Tetragonal HfZn2Sb from first principles

HfZn2Sb was built from ZrZn2Sb (I-4m2) by replacing Zr by Hf.

Method
Our DFT code relaxed the cell in r2SCAN, with our DFT code's soft PAW datasets, plane waves to 500 eV, Gaussian smearing of 0.1 eV. A copy was also relaxed with PBEsol (our DFT code).

Computing times, on virtual CPUs of a shared AMD EPYC server
Method | k-points | One run
r2SCAN (our DFT code) | 9×9×9 | 46 s on 1 CPU
PBEsol (our DFT code) | 9×9×9 | 26 s on 1 CPU
OFR2 (VASP) | 9×9×9 | not given
rSCAN (GPAW) | 9×9×9 | not given
HSE06 (our DFT code) | 7×7×7 | 75 s on 2 CPUs
M06-SX (VASP) | 8×8×8 | not given
One run is the wall time to compute the 4-atom cell from scratch, at fixed geometry with those k-points, plus any analysis of its bands, orbitals and charges, which differs between methods. M06-SX (VASP) takes its exact exchange from every second k-point along each axis.

The plasma energy is the unscreened one, from the bands' slopes on the Fermi surface, which was sampled on a fine grid of its own, and not on the k-mesh. It is not the plasmon's energy, which is shifted by transitions between bands. Among metals that have been measured, Drude fits to optical data mostly come within 10% of such values for simple and noble metals. They are up to about 40% lower for transition metals and their compounds, and lower still for strongly correlated ones. The mean over directions is a root mean square. Spin-orbit coupling can matter with Hf: in tests on metals with 5d elements, it lowered the plasma energy by 5% typically and 17% at most. The resistivity is only the part that phonons cause in a perfect, ordered crystal, by the Boltzmann equation with harmonic phonons and no thermal expansion. In tests, half of 74 compounds measured 1.1 to 2 times r2SCAN's value, or 1.2 to 2.1 times PBEsol's, in part from their defects. A quarter measured more, carbides often several times as much, and a few about a third less than was computed. Spin-orbit coupling is left out, and can matter with Hf: in tests with Ta, W, Re, Ir and Pt, leaving it out put the resistivity 4 to 36% low. The mean over directions is the inverse of the mean conductivity, and is near a polycrystal's value.

Structure
The crystal is tetragonal (I-4m2). Its primitive cell in POSCAR format:
HfZn2Sb
1.0
-3.9849 0 0
0 3.9849 0
1.9924 -1.9924 -4.5833
Zn Hf Sb
2 1 1
Direct
0.5 0.5 0
0.25 0.75 0.5
0 0 0
0.75 0.25 0.5

Properties
Formation energy (eV/atom): r2SCAN gives −0.229, PBEsol gives −0.244
Volume per atom (Å³): r2SCAN gives 18.19, PBEsol gives 17.81
Resistivity from phonons at 300 K (mean over directions), in μΩ cm: r2SCAN gives 23.4, PBEsol gives 21.1
Drude plasma energy (mean over directions), in eV: r2SCAN gives 4.55, PBEsol gives 4.51

It has no band gap in r2SCAN. It has none in HSE06 or M06-SX either.

Stability
At 0 K, r2SCAN finds no imaginary vibration in a supercell of 256 atoms.